Computed properties of Hf3ZrS4Te4 (Cm)

This crystal was built from Hf3ZrSe4Te4 (Cm; itself made from HfSe2 by substitution) by replacing Se by S.

Method
The geometry is from PBE+D3(BJ) (VASP, 450 eV cutoff) under symmetry constraints. Single-point runs followed with rSCAN (VASP).

Computing times, on virtual CPUs of a shared server
Method | k-points | One run
PBE+D3(BJ) (VASP) | 8×5×8 | 4 min on 8 CPUs
rSCAN (VASP) | 8×5×8 | 3.7 min on 16 CPUs
One run is the wall time to compute the 12-atom cell from scratch, at fixed geometry with those k-points, plus any analysis of its bands, orbitals and charges, which differs between methods.

The density of states is a broadened average over interpolated bands, and can be 20% or more from the value at the Fermi level itself. The formation energy's elemental references include the S8 molecule.

Structure
The crystal is monoclinic (Cm). Its primitive cell in POSCAR format:
Hf3ZrS4Te4
1.0
0 3.7197 0
-1.6328 0 6.266
13.18 -1.8599 -0.0617
S Zr Te Hf
4 1 4 3
Direct
0.436 0.7578 0.872
0.8063 0.4776 0.6126
0.9384 0.2765 0.8767
0.6988 0.0273 0.3977
0.9879 0.9872 0.9757
0.3269 0.9961 0.6538
0.5645 0.2308 0.129
0.0661 0.7405 0.1323
0.1786 0.5088 0.3572
0.4909 0.4927 0.9818
0.253 0.252 0.506
0.7525 0.7527 0.505

Properties
Property | Method and value
Formation energy (eV/atom) | PBE+D3(BJ) gives −1.239
Volume per atom (Å³) | PBE+D3(BJ) gives 25.57
Density of states within 0.4 eV of E_F (states/eV per atom) | PBE+D3(BJ) gives 0.21, rSCAN gives 0.16

It has no band gap in PBE+D3(BJ), and the states at the Fermi level are mainly Hf d and Te p.